Relaxed structures: MnIrCoSn

A uniaxial stress strained MnIrCoSn along [110]. Positive strain is tensile. The atoms and the rest of the lattice relaxed, so that the only stress is the imposed one.

MnIrCoSn (F-43m), spin-polarized, relaxed in PBEsol (VASP):
{"group": "F-43m", "cell": {"a": 6.108}, "sites": [["Co", "4c", 0.25, 0.25, 0.25], ["Ir", "4d", 0.25, 0.25, 0.75], ["Mn", "4a", 0, 0, 0], ["Sn", "4b", 0, 0, 0.5]]}

MnIrCoSn (F-43m), -2% uniaxial strain along [110], spin-polarized, relaxed in PBEsol (VASP):
{"group": "Imm2", "cell": {"a": 4.233, "b": 4.308, "c": 6.215}, "sites": [["Co", "2b", 0, 0.5, 0.2512], ["Ir", "2b", 0, 0.5, 0.749], ["Mn", "2a", 0, 0, 0.9986], ["Sn", "2a", 0, 0, 0.5012]]}

MnIrCoSn (F-43m), -1% uniaxial strain along [110], spin-polarized, relaxed in PBEsol (VASP):
{"group": "Imm2", "cell": {"a": 4.276, "b": 4.313, "c": 6.161}, "sites": [["Co", "2b", 0, 0.5, 0.2506], ["Ir", "2b", 0, 0.5, 0.7495], ["Mn", "2a", 0, 0, 0.9993], ["Sn", "2a", 0, 0, 0.5006]]}

MnIrCoSn (F-43m), +1% uniaxial strain along [110], spin-polarized, relaxed in PBEsol (VASP):
{"group": "Imm2", "cell": {"a": 4.325, "b": 4.362, "c": 6.059}, "sites": [["Co", "2b", 0, 0.5, 0.2505], ["Ir", "2b", 0, 0.5, 0.7495], ["Mn", "2a", 0, 0, 0.9994], ["Sn", "2a", 0, 0, 0.5006]]}

MnIrCoSn (F-43m), +2% uniaxial strain along [110], spin-polarized, relaxed in PBEsol (VASP):
{"group": "Imm2", "cell": {"a": 4.332, "b": 4.406, "c": 6.011}, "sites": [["Co", "2b", 0, 0.5, 0.749], ["Ir", "2b", 0, 0.5, 0.2509], ["Mn", "2a", 0, 0, 0.0012], ["Sn", "2a", 0, 0, 0.4988]]}

MnIrCoSn (F-43m), +2% uniaxial strain along [110], other dimensions held, spin-polarized, relaxed in PBEsol (VASP):
{"group": "Imm2", "cell": {"a": 4.319, "b": 4.406, "c": 6.108}, "sites": [["Co", "2b", 0, 0.5, 0.2512], ["Ir", "2b", 0, 0.5, 0.7489], ["Mn", "2a", 0, 0, 0.9986], ["Sn", "2a", 0, 0, 0.5013]]}
